Monoclinic In8Al4P6Sb5As from first principles

In8Al4P6Sb5As was modelled from In4Ga2P3As3 (P3m1; itself made from InAs by substitution) by replacing Ga by Al, then replacing 83.3% of the As by Sb in an ordered pattern.

The geometry is from r2SCAN (our DFT code, 500 eV cutoff) under symmetry constraints. Single-point runs followed with the hybrid HSE06 (our DFT code).

Computing times, on virtual CPUs of a shared AMD EPYC server
Method | k-points | One run
r2SCAN (our DFT code) | 5×5×5 | 2.3 min on 6 CPUs
r2SCAN (VASP) | 5×5×5 | not given
HSE06 (our DFT code) | 3×3×3 | 77 s on 6 CPUs
One run is the wall time to compute the 24-atom cell from scratch, at fixed geometry with those k-points, plus any analysis of its bands, orbitals and charges, which differs between methods.

Spin-orbit coupling is left out of the properties listed below, though the crystal holds Sb. The formation energy's elemental references include orthorhombic P.

The crystal is monoclinic, Cm (No. 8), with a = 42.722 Å, b = 4.282 Å, c = 7.393 Å, β = 99.9°. Its sites are P 2a (0.4107, 0, 0.078), 2a (0.9113, 0, 0.577), 2a (0.8394, 0, 0.173), 2a (0.3405, 0, 0.674), 2a (0.5856, 0, 0.922), 2a (0.0863, 0, 0.416); Al 2a (0.8956, 0, 0.229), 2a (0.3964, 0, 0.729), 2a (0.6418, 0, 0.989), 2a (0.1425, 0, 0.463); Sb 2a (0.9989, 0, 0.999), 2a (0.5005, 0, 0.500), 2a (0.7542, 0, 0.748), 2a (0.2533, 0, 0.259), 2a (0.1620, 0, 0.829); As 2a (0.6606, 0, 0.328); In 2a (0.4715, 0, 0.140), 2a (0.9721, 0, 0.636), 2a (0.8209, 0, 0.819), 2a (0.3204, 0, 0.322), 2a (0.2283, 0, 0.896), 2a (0.7237, 0, 0.389), 2a (0.5676, 0, 0.567), 2a (0.0656, 0, 0.065).

Property | r2SCAN | HSE06
Band gap (eV) | 0.00 | 0.17
Formation energy (eV/atom) | −0.318 | n/a
Volume per atom (Å³) | 27.76 | n/a

It has no band gap in r2SCAN. PBEsol in our DFT code disagrees on the formation energy, giving −0.160 eV/atom. The machine-learned potential PET-OMat-S disagrees on the formation energy, giving −0.194 eV/atom.

Its r2SCAN energy of mixing from In4Al2P3As3 and In4Al2P3Sb3 in the P3m1 structure is +6 meV/atom.